Relaxed structures: K2FeGeTe4

A uniaxial stress strained K2FeGeTe4 along [001]. Positive strain is tensile. Indices refer to the conventional cell of the ordered crystal (I-42m). The atoms and the rest of the lattice relaxed, so that the only stress is the imposed one.

K2FeGeTe4 (I-42m), spin-polarized, relaxed in M06-SX (VASP):
{"group": "I-42m", "cell": {"a": 8.595, "c": 7.095}, "sites": [["Fe", "2a", 0, 0, 0], ["Ge", "2b", 0, 0, 0.5], ["K", "4c", 0, 0.5, 0], ["Te", "8i", 0.164, 0.164, 0.7347]]}

K2FeGeTe4 (I-42m), -1% uniaxial strain along [001], spin-polarized, relaxed in r2SCAN (our DFT code):
{"group": "I-42m", "cell": {"a": 8.61, "c": 7.05}, "sites": [["Fe", "2a", 0, 0, 0], ["Ge", "2b", 0, 0, 0.5], ["K", "4c", 0, 0.5, 0], ["Te", "8i", 0.1615, 0.1615, 0.7515]]}

K2FeGeTe4 (I-42m), -1% uniaxial strain along [001], spin-polarized, relaxed in PBEsol (our DFT code):
{"group": "I-42m", "cell": {"a": 8.411, "c": 6.974}, "sites": [["Fe", "2a", 0, 0, 0], ["Ge", "2b", 0, 0, 0.5], ["K", "4c", 0, 0.5, 0], ["Te", "8i", 0.1641, 0.1641, 0.7576]]}

K2FeGeTe4 (I-42m), -1% uniaxial strain along [001], spin-polarized, relaxed in r2SCAN+rVV10 (our DFT code):
{"group": "I-42m", "cell": {"a": 8.488, "c": 6.998}, "sites": [["Fe", "2a", 0, 0, 0], ["Ge", "2b", 0, 0, 0.5], ["K", "4c", 0, 0.5, 0], ["Te", "8i", 0.1641, 0.1641, 0.7517]]}

K2FeGeTe4 (I-42m), -1% uniaxial strain along [001], spin-polarized, relaxed in M06-SX (VASP):
{"group": "I-42m", "cell": {"a": 8.615, "c": 7.023}, "sites": [["Fe", "2a", 0, 0, 0], ["Ge", "2b", 0, 0, 0.5], ["K", "4c", 0, 0.5, 0], ["Te", "8i", 0.1644, 0.1644, 0.735]]}

K2FeGeTe4 (I-42m), -0.5% uniaxial strain along [001], spin-polarized, relaxed in r2SCAN (our DFT code):
{"group": "I-42m", "cell": {"a": 8.601, "c": 7.086}, "sites": [["Fe", "2a", 0, 0, 0], ["Ge", "2b", 0, 0, 0.5], ["K", "4c", 0, 0.5, 0], ["Te", "8i", 0.1612, 0.1612, 0.7516]]}

K2FeGeTe4 (I-42m), -0.5% uniaxial strain along [001], spin-polarized, relaxed in PBEsol (our DFT code):
{"group": "I-42m", "cell": {"a": 8.402, "c": 7.009}, "sites": [["Fe", "2a", 0, 0, 0], ["Ge", "2b", 0, 0, 0.5], ["K", "4c", 0, 0.5, 0], ["Te", "8i", 0.1638, 0.1638, 0.7576]]}

K2FeGeTe4 (I-42m), -0.5% uniaxial strain along [001], spin-polarized, relaxed in r2SCAN+rVV10 (our DFT code):
{"group": "I-42m", "cell": {"a": 8.479, "c": 7.033}, "sites": [["Fe", "2a", 0, 0, 0], ["Ge", "2b", 0, 0, 0.5], ["K", "4c", 0, 0.5, 0], ["Te", "8i", 0.1638, 0.1638, 0.7518]]}

K2FeGeTe4 (I-42m), -0.5% uniaxial strain along [001], spin-polarized, relaxed in M06-SX (VASP):
{"group": "I-42m", "cell": {"a": 8.604, "c": 7.058}, "sites": [["Fe", "2a", 0, 0, 0], ["Ge", "2b", 0, 0, 0.5], ["K", "4c", 0, 0.5, 0], ["Te", "8i", 0.1644, 0.1644, 0.7346]]}

K2FeGeTe4 (I-42m), +0.5% uniaxial strain along [001], spin-polarized, relaxed in r2SCAN (our DFT code):
{"group": "I-42m", "cell": {"a": 8.585, "c": 7.157}, "sites": [["Fe", "2a", 0, 0, 0], ["Ge", "2b", 0, 0, 0.5], ["K", "4c", 0, 0.5, 0], ["Te", "8i", 0.1607, 0.1607, 0.7518]]}

K2FeGeTe4 (I-42m), +0.5% uniaxial strain along [001], spin-polarized, relaxed in PBEsol (our DFT code):
{"group": "I-42m", "cell": {"a": 8.386, "c": 7.079}, "sites": [["Fe", "2a", 0, 0, 0], ["Ge", "2b", 0, 0, 0.5], ["K", "4c", 0, 0.5, 0], ["Te", "8i", 0.1632, 0.1632, 0.7577]]}

K2FeGeTe4 (I-42m), +0.5% uniaxial strain along [001], spin-polarized, relaxed in r2SCAN+rVV10 (our DFT code):
{"group": "I-42m", "cell": {"a": 8.462, "c": 7.104}, "sites": [["Fe", "2a", 0, 0, 0], ["Ge", "2b", 0, 0, 0.5], ["K", "4c", 0, 0.5, 0], ["Te", "8i", 0.1634, 0.1634, 0.7519]]}

K2FeGeTe4 (I-42m), +0.5% uniaxial strain along [001], spin-polarized, relaxed in HSE06 (VASP):
{"group": "I-42m", "cell": {"a": 8.648, "c": 7.156}, "sites": [["Fe", "2a", 0, 0, 0], ["Ge", "2b", 0, 0, 0.5], ["K", "4c", 0, 0.5, 0], ["Te", "8i", 0.163, 0.163, 0.7319]]}

K2FeGeTe4 (I-42m), +0.5% uniaxial strain along [001], spin-polarized, relaxed in M06-SX (VASP):
{"group": "I-42m", "cell": {"a": 8.585, "c": 7.129}, "sites": [["Fe", "2a", 0, 0, 0], ["Ge", "2b", 0, 0, 0.5], ["K", "4c", 0, 0.5, 0], ["Te", "8i", 0.1642, 0.1642, 0.734]]}

K2FeGeTe4 (I-42m), +1% uniaxial strain along [001], spin-polarized, relaxed in r2SCAN (our DFT code):
{"group": "I-42m", "cell": {"a": 8.577, "c": 7.192}, "sites": [["Fe", "2a", 0, 0, 0], ["Ge", "2b", 0, 0, 0.5], ["K", "4c", 0, 0.5, 0], ["Te", "8i", 0.1605, 0.1605, 0.7518]]}

K2FeGeTe4 (I-42m), +1% uniaxial strain along [001], spin-polarized, relaxed in PBEsol (our DFT code):
{"group": "I-42m", "cell": {"a": 8.377, "c": 7.115}, "sites": [["Fe", "2a", 0, 0, 0], ["Ge", "2b", 0, 0, 0.5], ["K", "4c", 0, 0.5, 0], ["Te", "8i", 0.1629, 0.1629, 0.7578]]}

K2FeGeTe4 (I-42m), +1% uniaxial strain along [001], spin-polarized, relaxed in r2SCAN+rVV10 (our DFT code):
{"group": "I-42m", "cell": {"a": 8.453, "c": 7.139}, "sites": [["Fe", "2a", 0, 0, 0], ["Ge", "2b", 0, 0, 0.5], ["K", "4c", 0, 0.5, 0], ["Te", "8i", 0.1631, 0.1631, 0.752]]}

K2FeGeTe4 (I-42m), +1% uniaxial strain along [001], spin-polarized, relaxed in HSE06 (VASP):
{"group": "I-42m", "cell": {"a": 8.64, "c": 7.192}, "sites": [["Fe", "2a", 0, 0, 0], ["Ge", "2b", 0, 0, 0.5], ["K", "4c", 0, 0.5, 0], ["Te", "8i", 0.1627, 0.1627, 0.7317]]}

K2FeGeTe4 (I-42m), +1% uniaxial strain along [001], other dimensions held, spin-polarized, relaxed in r2SCAN (our DFT code):
{"group": "I-42m", "cell": {"a": 8.593, "c": 7.192}, "sites": [["Fe", "2a", 0, 0, 0], ["Ge", "2b", 0, 0, 0.5], ["K", "4c", 0, 0.5, 0], ["Te", "8i", 0.1602, 0.1602, 0.7518]]}

K2FeGeTe4 (I-42m), +1% uniaxial strain along [001], other dimensions held, spin-polarized, relaxed in PBEsol (our DFT code):
{"group": "I-42m", "cell": {"a": 8.394, "c": 7.115}, "sites": [["Fe", "2a", 0, 0, 0], ["Ge", "2b", 0, 0, 0.5], ["K", "4c", 0, 0.5, 0], ["Te", "8i", 0.1627, 0.1627, 0.7577]]}

K2FeGeTe4 (I-42m), +1% uniaxial strain along [001], other dimensions held, spin-polarized, relaxed in r2SCAN+rVV10 (our DFT code):
{"group": "I-42m", "cell": {"a": 8.471, "c": 7.139}, "sites": [["Fe", "2a", 0, 0, 0], ["Ge", "2b", 0, 0, 0.5], ["K", "4c", 0, 0.5, 0], ["Te", "8i", 0.1629, 0.1629, 0.752]]}

K2FeGeTe4 (I-42m), +1% uniaxial strain along [001], other dimensions held, spin-polarized, relaxed in HSE06 (VASP):
{"group": "I-42m", "cell": {"a": 8.665, "c": 7.192}, "sites": [["Fe", "2a", 0, 0, 0], ["Ge", "2b", 0, 0, 0.5], ["K", "4c", 0, 0.5, 0], ["Te", "8i", 0.1623, 0.1623, 0.7316]]}
